Computed properties of Hf4SiC2 (Cmcm)

Hf4SiC2 was derived from Zr4SiC2 (Cmcm) by replacing Zr by Hf.

How was it computed?
Structure relaxed by r2SCAN in a DFT program. Relaxed separately: the hybrid HSE06, PBEsol and the machine-learned potential PET-MAD-S 1.6.

Computing times, on virtual CPUs of a shared AMD EPYC server
Method | k-points | One run
r2SCAN | 10×10×3 | 81 s on 2 CPUs
PBEsol | 10×10×3 | 1.7 min on 1 CPU
r2SCAN+SOC | 10×10×3 | 97 s on 6 CPUs
HSE06 | 10×10×3 | 60 s on 16 CPUs
PET-MAD-S 1.6 | n/a | 1.2 s on 1 CPU
One run is the wall time to compute the 14-atom cell from scratch, at fixed geometry with those k-points, plus any analysis of its bands, orbitals and charges, which differs between methods.

The formation energy's elemental references include diamond-cubic C. HSE06 tends to make a metal's bands too wide and its moments too large, so a GGA is often nearer to measurement. The density of states is a broadened average over interpolated bands, and can be 20% or more from the value at the Fermi level itself.

What does the calculation predict?
Property | Method and value
Formation energy (eV/atom) | r2SCAN gives −0.928, HSE06 gives −0.897, PBEsol gives −0.868, PET-MAD-S 1.6 gives −0.950
Volume per atom (Å³) | r2SCAN gives 15.42, HSE06 gives 15.46, PBEsol gives 15.11, PET-MAD-S 1.6 gives 15.25
Bulk modulus (GPa) | r2SCAN gives 184, PBEsol gives 186, PET-MAD-S 1.6 gives 169
Density of states within 0.4 eV of E_F (states/eV per atom) | r2SCAN gives 0.36, HSE06 gives 0.30, PBEsol gives 0.41
Shear modulus (GPa) | r2SCAN gives 116, PBEsol gives 114, PET-MAD-S 1.6 gives 116
Debye temperature from elasticity (K) | r2SCAN gives 417, PBEsol gives 412, PET-MAD-S 1.6 gives 414

It has no band gap in r2SCAN, and the states at the Fermi level are mainly Hf d. It has none in HSE06 either.

What is known of its stability?
At 0 K, PBEsol finds no imaginary vibration at the zone centre.

Where are the atoms?
Orthorhombic, Cmcm (No. 63), with a = 3.375 Å, b = 11.096 Å, c = 11.531 Å
C 8f (0, 0.6359, 0.0611)
Si 4c (0, 0.1083, 3/4)
Hf 4a (0, 0, 0), 4c (0, 0.5736, 1/4), 8f (0, 0.2642, 0.1091)